Computed properties of BaGa2O4 (P21)

BaGa2O4 was modelled from SrAl2O4 (P21) by replacing Al by Ga, then replacing Sr by Ba.

Method
Structure relaxed by r2SCAN in our DFT code. Relaxed separately: the hybrid HSE06 (our DFT code) and PBEsol (our DFT code).

Computing times, on virtual CPUs of a shared AMD EPYC server
Method | k-points | One run
r2SCAN (our DFT code) | 4×2×3 | 88 s on 2 CPUs
PBEsol (our DFT code) | 4×2×3 | 88 s on 1 CPU
r2SCAN+D4 (our DFT code) | 4×2×3 | 47 s on 2 CPUs
DD-r2SCANH (VASP) | 2×1×2 | not given
HSE06 (our DFT code) | 3×2×2 | 1.7 min on 2 CPUs
One run is the wall time to compute the 28-atom cell from scratch, at fixed geometry with those k-points, plus any analysis of its bands, orbitals and charges, which differs between methods. One run of DD-r2SCANH (VASP) leaves out the run for its permittivity. Semilocal runs correct the energies, forces and stresses of HSE06 (our DFT code) for a coarse k-mesh, and a single run's time leaves them out.

The HSE06 k-mesh is coarse, which can put its gap about 0.05 eV off.

Structure
Monoclinic, P21 (No. 4), with a = 5.387 Å, b = 9.259 Å, c = 8.869 Å, β = 92.3°
O 2a (0.927, 0.198, 0.173), 2a (0.102, 0.328, 0.785), 2a (0.106, 0.009, 0.728), 2a (0.124, 0.773, 0.513), 2a (0.339, 0.003, 0.325), 2a (0.341, 0.105, 0.006), 2a (0.401, 0.671, 0.265), 2a (0.426, 0.321, 0.265)
Ga 2a (0.204, 0.821, 0.318), 2a (0.767, 0.325, 0.294), 2a (0.262, 0.155, 0.200), 2a (0.286, 0.162, 0.807)
Ba 2a (0.201, 0.494, 0.029), 2a (0.244, 0.491, 0.500)

Stability
At 0 K, r2SCAN finds no imaginary vibration at the zone centre.

Properties
Property | Method and value
Band gap (eV) | r2SCAN gives 3.87, HSE06 gives 4.95, PBEsol gives 3.22
Formation energy (eV/atom) | r2SCAN gives −2.448, HSE06 gives −2.320, PBEsol gives −2.278
Volume per atom (Å³) | r2SCAN gives 15.79, HSE06 gives 15.87, PBEsol gives 15.58
Mean static permittivity | r2SCAN gives 10.9, PBEsol gives 11.4

In r2SCAN the gap is direct; the valence edge is mainly O p. The hybrid DD-r2SCANH in the program VASP disagrees on the band gap, giving 6.51 eV. VdW-DF2 in the program VASP disagrees on the volume per atom, giving 17.08 Å³.